Relaxed structures: WTaS3Se

One point defect at a time was put into WTaS3Se: W vacancy; S-on-W antisite; Ta interstitial. The perfect cell has 24 atoms. Its lattice was held, and the atoms relaxed.

A neutral S-on-W antisite in WTaS3Se (P3m1), 24-atom cell, relaxed in r2SCAN+D3(BJ) (VASP):
{"group": "P3m1", "cell": {"a": 6.558, "c": 12.437}, "sites": [["S", "1a", 0, 0, 0.3286], ["S", "1a", 0, 0, 0.623], ["S", "1a", 0, 0, 0.8684], ["S", "1b", "1/3", "2/3", 0.3648], ["S", "3d", 0.0018, 0.5009, 0.8732], ["S", "3d", 0.0031, 0.5016, 0.6199], ["S", "3d", 0.3576, 0.1788, 0.3814], ["Se", "1b", "1/3", "2/3", 0.1156], ["Se", "3d", 0.331, 0.1655, 0.1162], ["Ta", "1b", "1/3", "2/3", 0.7471], ["Ta", "3d", 0.3423, 0.1711, 0.7462], ["W", "3d", 0.5048, 0.0096, 0.2473]]}

A neutral Ta interstitial in WTaS3Se (P3m1), 24-atom cell, relaxed in r2SCAN+D3(BJ) (VASP):
{"group": "P3m1", "cell": {"a": 6.558, "c": 12.437}, "sites": [["S", "1a", 0, 0, 0.6095], ["S", "1a", 0, 0, 0.8622], ["S", "1c", "2/3", "1/3", 0.3719], ["S", "3d", 0.0049, 0.5024, 0.6094], ["S", "3d", 0.1655, 0.3309, 0.3712], ["S", "3d", 0.5015, 0.003, 0.8635], ["Se", "1c", "2/3", "1/3", 0.1125], ["Se", "3d", 0.1634, 0.3268, 0.1113], ["Ta", "1b", "1/3", "2/3", 0.2444], ["Ta", "1b", "1/3", "2/3", 0.7428], ["Ta", "3d", 0.3301, 0.165, 0.7359], ["W", "1b", "1/3", "2/3", 0.4914], ["W", "3d", 0.3384, 0.1692, 0.2495]]}

A neutral Ta interstitial in WTaS3Se (P3m1), 24-atom cell, relaxed in PBE+D3(BJ) (VASP):
{"group": "P3m1", "cell": {"a": 6.519, "c": 12.177}, "sites": [["S", "1a", 0, 0, 0.6086], ["S", "1a", 0, 0, 0.8702], ["S", "1c", "2/3", "1/3", 0.3723], ["S", "3d", 0.0016, 0.5008, 0.6101], ["S", "3d", 0.164, 0.3281, 0.371], ["S", "3d", 0.5014, 0.0029, 0.871], ["Se", "1c", "2/3", "1/3", 0.1041], ["Se", "3d", 0.1637, 0.3274, 0.1033], ["Ta", "1b", "1/3", "2/3", 0.2412], ["Ta", "1b", "1/3", "2/3", 0.7461], ["Ta", "3d", 0.3291, 0.1645, 0.74], ["W", "1b", "1/3", "2/3", 0.4913], ["W", "3d", 0.3385, 0.1692, 0.2457]]}
